Relaxed structures: Si3Ge3N8

One point defect at a time was put into Si3Ge3N8: N vacancy (site 7 of 8); Si-on-Ge antisite (site 2 of 3); Si vacancy (site 3 of 3). The perfect cell has 28 atoms. Its lattice was held, and the atoms relaxed.

A neutral N vacancy (site 7 of 8) in Si3Ge3N8 (Pm), 28-atom cell, spin-polarized, relaxed in PBE (Quantum ESPRESSO):
27
Lattice="0 0 -6.0333 3.927 -6.8218 0 -7.9016 -0.0275 0" pbc="T T T"
Si 0.688 -6.098 -5.279
Si -1.699 -5.097 -5.279
N -0.037 -4.554 -5.279
Ge 0.253 -2.737 -5.279
N -1.462 -2.013 -5.279
N -5.023 -0.021 -5.279
Ge -4.318 -4.169 -3.914
N 1.367 -6.658 -3.769
N -2.474 -4.8 -3.773
N 1.136 -2.182 -3.791
Si -2.277 -1.601 -3.754
N -3.852 -2.292 -3.737
Ge -5.252 -1.154 -3.742
Si 1.393 -5.649 -2.262
Si -1.671 -5.196 -2.262
N -5.097 -4.69 -2.262
N -0.015 -4.593 -2.262
Ge 0.276 -2.758 -2.262
N -1.419 -1.979 -2.262
N -5.409 -0.102 -2.262
N 1.367 -6.658 -0.756
N -2.474 -4.8 -0.752
N -3.852 -2.292 -0.788
Si -2.277 -1.601 -0.771
Ge -5.252 -1.154 -0.783
N 1.136 -2.182 -0.734
Ge -4.318 -4.169 -0.611

A neutral Si-on-Ge antisite (site 2 of 3) in Si3Ge3N8 (Pm), 28-atom cell, relaxed in PBE (Quantum ESPRESSO):
28
Lattice="0 0 -6.0333 3.927 -6.8218 0 -7.9016 -0.0275 0" pbc="T T T"
Si 1.378 -5.648 -5.279
Si -1.623 -5.209 -5.279
N -5.067 -4.697 -5.279
N -0.003 -4.542 -5.279
Si 0.18 -2.786 -5.279
N -1.434 -2.033 -5.279
N -5.415 -0.119 -5.279
N 1.414 -6.624 -3.781
N -2.435 -4.777 -3.769
Ge -4.181 -4.107 -3.773
N -3.899 -2.268 -3.779
N 1.034 -2.296 -3.839
Si -2.295 -1.563 -3.781
Ge -5.397 -1.181 -3.785
Si 1.395 -5.686 -2.262
Si -1.647 -5.253 -2.262
N -5.084 -4.678 -2.262
N -0.014 -4.651 -2.262
Ge 0.194 -2.802 -2.262
N -1.49 -1.989 -2.262
N -5.495 -0.166 -2.262
N -2.435 -4.777 -0.756
Ge -4.181 -4.107 -0.752
N 1.414 -6.624 -0.744
N -3.899 -2.268 -0.746
N 1.034 -2.296 -0.686
Si -2.295 -1.563 -0.744
Ge -5.397 -1.181 -0.74

A neutral Si vacancy (site 3 of 3) in Si3Ge3N8 (Pm), 28-atom cell, spin-polarized, relaxed in PBE (Quantum ESPRESSO):
27
Lattice="0 0 -6.0333 3.927 -6.8218 0 -7.9016 -0.0275 0" pbc="T T T"
Si -1.674 -5.251 -5.279
N -5.037 -4.73 -5.279
N -0.085 -4.564 -5.279
Ge 0.184 -2.749 -5.279
N -1.489 -1.911 -5.279
N -5.484 -0.144 -5.279
N -2.444 -4.787 -3.765
Ge -4.192 -4.091 -3.787
N -3.892 -2.258 -3.769
N 1.112 -2.298 -3.775
Ge -5.357 -1.157 -3.77
Si -2.302 -1.562 -3.749
N 1.403 -6.703 -3.563
Si 1.422 -5.616 -2.262
Si -1.654 -5.246 -2.262
N -5.075 -4.615 -2.262
N -0.019 -4.63 -2.262
Ge 0.22 -2.792 -2.262
N -1.487 -2.107 -2.262
N -5.509 -0.144 -2.262
N 1.403 -6.703 -0.962
N -2.444 -4.787 -0.76
N -3.892 -2.258 -0.756
N 1.112 -2.298 -0.75
Si -2.302 -1.562 -0.776
Ge -5.357 -1.157 -0.755
Ge -4.192 -4.091 -0.738
